Relaxed structures: Ti2RhPdGa2

One point defect at a time was put into Ti2RhPdGa2: Ga vacancy (next to 3 Pd, 2 Rh and 6 Ti); Rh-on-Ga antisite (next to 3 Pd, 2 Rh and 6 Ti). The perfect cell has 36 atoms. Its lattice was held, and the atoms relaxed.

Ti2RhPdGa2 (P-6m2), relaxed in PBEsol (VASP):
{"group": "P-6m2", "cell": {"a": 4.387, "c": 5.201}, "sites": [["Ga", "1d", "1/3", "2/3", 0.5], ["Ga", "1e", "2/3", "1/3", 0], ["Pd", "1f", "2/3", "1/3", 0.5], ["Rh", "1c", "1/3", "2/3", 0], ["Ti", "2g", 0, 0, 0.241]]}

A neutral Ga vacancy (next to 3 Pd, 2 Rh and 6 Ti) in Ti2RhPdGa2 (P-6m2), 36-atom cell, relaxed in r2SCAN (VASP):
{"group": "P-62m", "cell": {"a": 7.635, "c": 10.528}, "sites": [["Ga", "1a", 0, 0, 0], ["Ga", "2c", "1/3", "2/3", 0], ["Ga", "2d", "1/3", "2/3", 0.5], ["Ga", "6i", 0, 0.3253, 0.2513], ["Pd", "3f", 0, 0.3306, 0], ["Pd", "3g", 0, 0.3062, 0.5], ["Rh", "2e", 0, 0, 0.3116], ["Rh", "4h", "1/3", "2/3", 0.2494], ["Ti", "6i", 0, 0.6579, 0.3714], ["Ti", "6i", 0, 0.6672, 0.129]]}

A neutral Ga vacancy (next to 3 Pd, 2 Rh and 6 Ti) in Ti2RhPdGa2 (P-6m2), 36-atom cell, relaxed in PBEsol (VASP):
{"group": "P-62m", "cell": {"a": 7.598, "c": 10.402}, "sites": [["Ga", "1a", 0, 0, 0], ["Ga", "2c", "1/3", "2/3", 0], ["Ga", "2d", "1/3", "2/3", 0.5], ["Ga", "6i", 0, 0.3249, 0.251], ["Pd", "3f", 0, 0.331, 0], ["Pd", "3g", 0, 0.3057, 0.5], ["Rh", "2e", 0, 0, 0.3138], ["Rh", "4h", "1/3", "2/3", 0.2501], ["Ti", "6i", 0, 0.6573, 0.3713], ["Ti", "6i", 0, 0.6673, 0.1289]]}

A neutral Rh-on-Ga antisite (next to 3 Pd, 2 Rh and 6 Ti) in Ti2RhPdGa2 (P-6m2), 36-atom cell, relaxed in r2SCAN (VASP):
{"group": "P-62m", "cell": {"a": 7.635, "c": 10.528}, "sites": [["Ga", "1a", 0, 0, 0], ["Ga", "2c", "1/3", "2/3", 0], ["Ga", "2d", "1/3", "2/3", 0.5], ["Ga", "6i", 0, 0.3368, 0.2515], ["Pd", "3f", 0, 0.3342, 0], ["Pd", "3g", 0, 0.3509, 0.5], ["Rh", "1b", 0, 0, 0.5], ["Rh", "2e", 0, 0, 0.239], ["Rh", "4h", "1/3", "2/3", 0.2509], ["Ti", "6i", 0, 0.6674, 0.1298], ["Ti", "6i", 0, 0.6841, 0.3744]]}

A neutral Rh-on-Ga antisite (next to 3 Pd, 2 Rh and 6 Ti) in Ti2RhPdGa2 (P-6m2), 36-atom cell, relaxed in PBEsol (VASP):
{"group": "P-62m", "cell": {"a": 7.598, "c": 10.402}, "sites": [["Ga", "1a", 0, 0, 0], ["Ga", "2c", "1/3", "2/3", 0], ["Ga", "2d", "1/3", "2/3", 0.5], ["Ga", "6i", 0, 0.3363, 0.2515], ["Pd", "3f", 0, 0.3343, 0], ["Pd", "3g", 0, 0.3494, 0.5], ["Rh", "1b", 0, 0, 0.5], ["Rh", "2e", 0, 0, 0.2393], ["Rh", "4h", "1/3", "2/3", 0.2508], ["Ti", "6i", 0, 0.6676, 0.1299], ["Ti", "6i", 0, 0.6831, 0.3745]]}
